Relaxed structures: NaCl

In NaCl, a fraction x of the Cl atoms was replaced by Br. Every composition used one cell of 8 atoms with 4 of these sites, and the atoms and the lattice relaxed.

NaCl (Fm-3m), relaxed in rev-vdW-DF2 (VASP):
{"group": "Fm-3m", "cell": {"a": 5.605}, "sites": [["Cl", "4b", 0, 0, 0.5], ["Na", "4a", 0, 0, 0]]}

NaCl (Fm-3m), relaxed in r2SCAN (VASP) (doubtful: the differences between the cells may be largely numerical noise or rounding):
{"group": "Fm-3m", "cell": {"a": 5.615}, "sites": [["Cl", "4b", 0, 0, 0.5], ["Na", "4a", 0, 0, 0]]}

NaCl (Fm-3m), relaxed in LDA (CP2K):
{"group": "Fm-3m", "cell": {"a": 5.495}, "sites": [["Cl", "4b", 0, 0, 0.5], ["Na", "4a", 0, 0, 0]]}

Na4BrCl3 (Pm-3m), relaxed in PBEsol (Quantum ESPRESSO):
{"group": "Pm-3m", "cell": {"a": 5.701}, "sites": [["Br", "1b", 0.5, 0.5, 0.5], ["Cl", "3d", 0, 0, 0.5], ["Na", "1a", 0, 0, 0], ["Na", "3c", 0, 0.5, 0.5]]}

Na4BrCl3 (Pm-3m), relaxed in rev-vdW-DF2 (VASP):
{"group": "Pm-3m", "cell": {"a": 5.696}, "sites": [["Br", "1b", 0.5, 0.5, 0.5], ["Cl", "3d", 0, 0, 0.5], ["Na", "1a", 0, 0, 0], ["Na", "3c", 0, 0.5, 0.5]]}

Na4BrCl3 (Pm-3m), relaxed in LDA (CP2K):
{"group": "Pm-3m", "cell": {"a": 5.585}, "sites": [["Br", "1b", 0.5, 0.5, 0.5], ["Cl", "3d", 0, 0, 0.5], ["Na", "1a", 0, 0, 0], ["Na", "3c", 0, 0.5, 0.5]]}

Na2BrCl (P4/mmm), relaxed in PBEsol (Quantum ESPRESSO):
{"group": "P4/mmm", "cell": {"a": 4.091, "c": 5.781}, "sites": [["Br", "1b", 0, 0, 0.5], ["Cl", "1c", 0.5, 0.5, 0], ["Na", "1a", 0, 0, 0], ["Na", "1d", 0.5, 0.5, 0.5]]}

Na2BrCl (P4/mmm), relaxed in rev-vdW-DF2 (VASP):
{"group": "P4/mmm", "cell": {"a": 4.089, "c": 5.777}, "sites": [["Br", "1b", 0, 0, 0.5], ["Cl", "1c", 0.5, 0.5, 0], ["Na", "1a", 0, 0, 0], ["Na", "1d", 0.5, 0.5, 0.5]]}

Na2BrCl (P4/mmm), relaxed in r2SCAN (VASP) (doubtful: the differences between the cells may be largely numerical noise or rounding):
{"group": "P4/mmm", "cell": {"a": 4.065, "c": 5.745}, "sites": [["Br", "1b", 0, 0, 0.5], ["Cl", "1c", 0.5, 0.5, 0], ["Na", "1a", 0, 0, 0], ["Na", "1d", 0.5, 0.5, 0.5]]}

Na2BrCl (P4/mmm), relaxed in LDA (CP2K):
{"group": "P4/mmm", "cell": {"a": 4.009, "c": 5.666}, "sites": [["Br", "1b", 0, 0, 0.5], ["Cl", "1c", 0.5, 0.5, 0], ["Na", "1a", 0, 0, 0], ["Na", "1d", 0.5, 0.5, 0.5]]}

Na4Br3Cl (Pm-3m), relaxed in PBEsol (Quantum ESPRESSO):
{"group": "Pm-3m", "cell": {"a": 5.862}, "sites": [["Br", "3c", 0, 0.5, 0.5], ["Cl", "1a", 0, 0, 0], ["Na", "1b", 0.5, 0.5, 0.5], ["Na", "3d", 0, 0, 0.5]]}

Na4Br3Cl (Pm-3m), relaxed in rev-vdW-DF2 (VASP):
{"group": "Pm-3m", "cell": {"a": 5.86}, "sites": [["Br", "3c", 0, 0.5, 0.5], ["Cl", "1a", 0, 0, 0], ["Na", "1b", 0.5, 0.5, 0.5], ["Na", "3d", 0, 0, 0.5]]}

Na4Br3Cl (Pm-3m), relaxed in r2SCAN (VASP) (doubtful: the differences between the cells may be largely numerical noise or rounding):
{"group": "Pm-3m", "cell": {"a": 5.821}, "sites": [["Br", "3c", 0, 0.5, 0.5], ["Cl", "1a", 0, 0, 0], ["Na", "1b", 0.5, 0.5, 0.5], ["Na", "3d", 0, 0, 0.5]]}

Na4Br3Cl (Pm-3m), relaxed in LDA (CP2K):
{"group": "Pm-3m", "cell": {"a": 5.746}, "sites": [["Br", "3c", 0, 0.5, 0.5], ["Cl", "1a", 0, 0, 0], ["Na", "1b", 0.5, 0.5, 0.5], ["Na", "3d", 0, 0, 0.5]]}

NaBr (Fm-3m), relaxed in rev-vdW-DF2 (VASP):
{"group": "Fm-3m", "cell": {"a": 5.934}, "sites": [["Br", "4b", 0, 0, 0.5], ["Na", "4a", 0, 0, 0]]}
